Relaxed structures: PtSTe

One point defect at a time was put into PtSTe: Pt vacancy; S-on-Pt antisite. The perfect cell has 24 atoms. Its lattice was held, and the atoms relaxed.

PtSTe (P21/m), relaxed in WC (SIESTA):
{"group": "P2_1/m", "cell": {"a": 5.111, "b": 3.82, "c": 6.591, "beta": 92.38}, "sites": [["Pt", "2e", 0.0105, 0.75, 0.7304], ["S", "2e", 0.2412, 0.25, 0.5868], ["Te", "2e", 0.2697, 0.75, 0.0966]]}

A neutral Pt vacancy in PtSTe (P21/m), 24-atom cell, relaxed in PBEsol (our DFT code):
23
Lattice="-4.922 0 -6.4936 5.127 0 -6.6757 5.0245 -7.6558 -0.091" pbc="T T T"
Pt 5.1 -6.701 -11.522
S 3.717 -4.785 -10.721
S -1.038 -0.997 -10.459
S 6.324 -6.772 -9.438
S 1.351 -2.874 -9.267
Pt 0.131 -4.785 -8.33
Pt 0.16 -0.965 -8.341
Te 8.768 -6.732 -7.404
Te 3.927 -6.585 -7.285
Te 3.927 -2.984 -7.285
Te -1.281 -2.838 -7.222
Te 1.399 -4.785 -5.981
Te 1.459 -1.029 -5.994
Te -3.565 -0.885 -5.903
Te 6.66 -4.785 -5.824
Pt 5.139 -6.697 -4.883
Pt 5.139 -2.873 -4.883
Pt -0.027 -2.869 -4.846
S 3.887 -4.785 -3.938
S -1.141 -0.917 -3.874
S 6.273 -6.696 -2.773
S 1.198 -2.798 -2.762
Pt 0.058 -0.949 -1.757

A neutral Pt vacancy in PtSTe (P21/m), 24-atom cell, relaxed in WC (SIESTA):
23
Lattice="-4.9796 0 -6.4791 5.2405 0 -6.7013 5.11 -7.6406 -0.1111" pbc="T T T"
Pt 5.213 -6.679 -11.524
S 3.838 -4.775 -10.704
S -1.023 -1 -10.465
S 6.461 -6.731 -9.453
S 1.421 -2.869 -9.281
Pt 0.181 -4.775 -8.361
Pt 0.214 -0.965 -8.372
Te 8.933 -6.723 -7.464
Te 4.018 -6.554 -7.338
Te 4.018 -2.997 -7.338
Te -1.287 -2.828 -7.242
Te 1.458 -4.775 -5.979
Te 1.523 -1.037 -5.987
Te 6.802 -4.775 -5.86
Te -3.587 -0.873 -5.876
Pt 5.231 -6.683 -4.898
Pt 5.231 -2.868 -4.898
Pt -0.027 -2.872 -4.823
S 3.967 -4.775 -3.968
S -1.153 -0.91 -3.875
S 6.401 -6.681 -2.802
S 1.221 -2.82 -2.751
Pt 0.084 -0.945 -1.782

A neutral S-on-Pt antisite in PtSTe (P21/m), 24-atom cell, relaxed in PBEsol (our DFT code):
24
Lattice="-4.922 0 -6.4936 5.127 0 -6.6757 5.0245 -7.6558 -0.091" pbc="T T T"
Pt 5.078 -6.715 -11.522
S 3.686 -4.785 -10.664
S -1.065 -1.007 -10.449
S 6.396 -6.806 -9.521
S 1.345 -2.855 -9.286
S 5.321 -4.785 -8.394
Pt 0.17 -0.934 -8.35
Pt 0.14 -4.785 -8.323
Te 8.779 -6.738 -7.391
Te 3.839 -6.624 -7.242
Te 3.839 -2.946 -7.242
Te -1.27 -2.832 -7.209
Te 1.359 -4.785 -5.959
Te 1.439 -0.993 -5.985
Te -3.585 -0.921 -5.894
Te 6.717 -4.785 -5.842
Pt 5.13 -6.684 -4.898
Pt 5.13 -2.886 -4.898
Pt -0.049 -2.855 -4.847
S 3.919 -4.785 -3.94
S -1.167 -0.907 -3.865
S 6.267 -6.715 -2.792
S 1.269 -2.764 -2.845
Pt 0.067 -0.98 -1.766

A neutral S-on-Pt antisite in PtSTe (P21/m), 24-atom cell, relaxed in WC (SIESTA):
24
Lattice="-4.9796 0 -6.4791 5.2405 0 -6.7013 5.11 -7.6406 -0.1111" pbc="T T T"
Pt 5.19 -6.698 -11.524
S 3.819 -4.775 -10.639
S -1.055 -1.009 -10.456
S 6.56 -6.803 -9.558
S 1.408 -2.855 -9.297
S 5.513 -4.775 -8.437
Pt 0.219 -0.936 -8.384
Pt 0.183 -4.775 -8.35
Te 8.938 -6.727 -7.447
Te 3.921 -6.604 -7.291
Te 3.921 -2.946 -7.291
Te -1.282 -2.824 -7.225
Te 1.415 -4.775 -5.951
Te 1.493 -0.997 -5.983
Te 6.856 -4.775 -5.86
Te -3.617 -0.913 -5.872
Pt 5.214 -6.669 -4.908
Pt 5.214 -2.881 -4.908
Pt -0.051 -2.853 -4.823
S 3.984 -4.775 -3.963
S -1.185 -0.901 -3.866
S 1.319 -2.748 -2.856
S 6.387 -6.696 -2.818
Pt 0.088 -0.975 -1.793
